Relaxed structures: Au2Na

One point defect at a time was put into Au2Na: Au vacancy; Na-on-Au antisite; Na vacancy. The perfect cell has 24 atoms. Its lattice was held, and the atoms relaxed.

Au2Na (Fd-3m), relaxed in LDA (Quantum ESPRESSO):
{"group": "Fd-3m", "origin": 2, "cell": {"a": 7.709}, "sites": [["Au", "16c", 0, 0, 0], ["Na", "8b", 0.125, 0.125, 0.625]]}

A neutral Au vacancy in Au2Na (Fd-3m), 24-atom cell, relaxed in r2SCAN (VASP):
{"group": "R-3m", "cell": {"a": 11.103, "c": 13.598}, "sites": [["Au", "9d", 0, 0.5, 0.5], ["Au", "18f", 0, 0.2524, 0], ["Au", "18h", 0.0817, 0.1634, 0.6632], ["Na", "6c", 0, 0, 0.126], ["Na", "18h", 0.0024, 0.5012, 0.1246]]}

A neutral Au vacancy in Au2Na (Fd-3m), 24-atom cell, relaxed in PBEsol (VASP):
{"group": "R-3m", "cell": {"a": 11.027, "c": 13.505}, "sites": [["Au", "9d", 0, 0.5, 0.5], ["Au", "18f", 0, 0.2523, 0], ["Au", "18h", 0.0817, 0.1634, 0.6651], ["Na", "6c", 0, 0, 0.1254], ["Na", "18h", 0.0027, 0.5014, 0.1248]]}

A neutral Na-on-Au antisite in Au2Na (Fd-3m), 24-atom cell, relaxed in r2SCAN (VASP):
{"group": "R-3m", "cell": {"a": 11.103, "c": 13.598}, "sites": [["Au", "9d", 0, 0.5, 0.5], ["Au", "18f", 0, 0.2519, 0], ["Au", "18h", 0.0826, 0.1653, 0.668], ["Na", "3b", 0, 0, 0.5], ["Na", "6c", 0, 0, 0.122], ["Na", "18h", 0.0087, 0.5043, 0.8758]]}

A neutral Na-on-Au antisite in Au2Na (Fd-3m), 24-atom cell, relaxed in PBEsol (VASP):
{"group": "R-3m", "cell": {"a": 11.027, "c": 13.505}, "sites": [["Au", "9d", 0, 0.5, 0.5], ["Au", "18f", 0, 0.2519, 0], ["Au", "18h", 0.0825, 0.1651, 0.6697], ["Na", "3b", 0, 0, 0.5], ["Na", "6c", 0, 0, 0.1217], ["Na", "18h", 0.0082, 0.5041, 0.8759]]}

A neutral Na vacancy in Au2Na (Fd-3m), 24-atom cell, relaxed in r2SCAN (VASP):
{"group": "P-43m", "cell": {"a": 7.851}, "sites": [["Au", "4e", 0.3755, 0.3755, 0.3755], ["Au", "12i", 0.1264, 0.1264, 0.3771], ["Na", "3c", 0, 0.5, 0.5], ["Na", "4e", 0.2348, 0.2348, 0.7652]]}

A neutral Na vacancy in Au2Na (Fd-3m), 24-atom cell, relaxed in PBEsol (VASP):
{"group": "P-43m", "cell": {"a": 7.797}, "sites": [["Au", "4e", 0.3753, 0.3753, 0.3753], ["Au", "12i", 0.1261, 0.1261, 0.3766], ["Na", "3c", 0, 0.5, 0.5], ["Na", "4e", 0.2369, 0.2369, 0.7631]]}

A neutral Na vacancy in Au2Na (Fd-3m), 24-atom cell, relaxed in LDA (Quantum ESPRESSO):
{"group": "P-43m", "cell": {"a": 7.709}, "sites": [["Au", "4e", 0.3753, 0.3753, 0.3753], ["Au", "12i", 0.126, 0.126, 0.3765], ["Na", "3c", 0, 0.5, 0.5], ["Na", "4e", 0.2364, 0.2364, 0.7636]]}
